Na4Sn2Se3STe2 (P1)

This crystal was built from Ag2SnSe2Te (Cmc21) by replacing 25% of the Se by S in an ordered pattern, then replacing Ag by Na.

How was it computed?
PBEsol: plane-wave DFT (our DFT code), gave the structure
HSE06: hybrid DFT (our DFT code), relaxed for itself
r2SCAN: meta-GGA DFT (our DFT code), relaxed for itself

Computing times, on virtual CPUs of a shared AMD EPYC server
Method | k-points | One run
PBEsol (our DFT code) | 4×4×3 | 2.1 min on 1 CPU
r2SCAN (our DFT code) | 4×4×3 | 89 s on 1 CPU
r2SCAN0 (our DFT code) | 3×3×3 | 1.9 min on 4 CPUs
HSE06 (our DFT code) | 3×3×3 | 2.1 min on 2 CPUs
HSE06 (VASP) | 2×2×2 | not given
One run is the wall time to compute the 12-atom cell from scratch, at fixed geometry with those k-points, plus any analysis of its bands, orbitals and charges, which differs between methods. Semilocal runs correct the energies, forces and stresses of r2SCAN0 (our DFT code) and HSE06 (our DFT code) for a coarse k-mesh, and a single run's time leaves them out.

Spin-orbit coupling is left out of the properties listed below, though the crystal holds Te. The formation energy's elemental references include the S8 molecule. The HSE06 k-mesh is coarse, which can put its gap about 0.1 eV off.

Where are the atoms?
The crystal is triclinic (P1). Its primitive cell in extended XYZ format, in Å:
12
Lattice="6.7219 -4.0509 -0.0096 6.7718 4.1353 -0.0288 -0.0214 -0.0187 7.3099" pbc="T T T"
S 8.779 -2.453 2.734
Se 4.58 2.482 6.335
Se 4.633 -2.488 2.691
Se 8.824 2.582 6.335
Na 2.405 1.078 0.114
Na 11.008 -1.071 3.525
Na 11.135 1.145 7.172
Na 2.377 -0.974 3.602
Sn 6.763 -1.374 3.323
Sn 6.729 1.409 6.973
Te 6.789 -1.257 6.145
Te 6.79 1.295 2.49

What is known of its stability?
At 0 K, PBEsol finds a vibration that is very soft or unstable, though r2SCAN finds no imaginary vibration at the zone centre.

What does the calculation predict?
Method | Band gap (eV) | Formation energy (eV/atom) | Volume per atom (Å³) | Mean static permittivity
PBEsol | 1.55 | −0.651 | 33.64 | n/a
HSE06 | 2.49 | −0.799 | 34.31 | n/a
r2SCAN | 2.00 | −0.838 | 34.04 | 7.2

In PBEsol the gap is direct; the valence edge is mainly Se p and Te p. r2SCAN0 typically makes a semiconductor's gap 0.7 eV too wide. The hybrid r2SCAN0 in our DFT code disagrees on the band gap, giving 3.45 eV. The machine-learned potential MACE-MPA-0+D3(BJ) has no result, as it relaxes the crystal to another structure.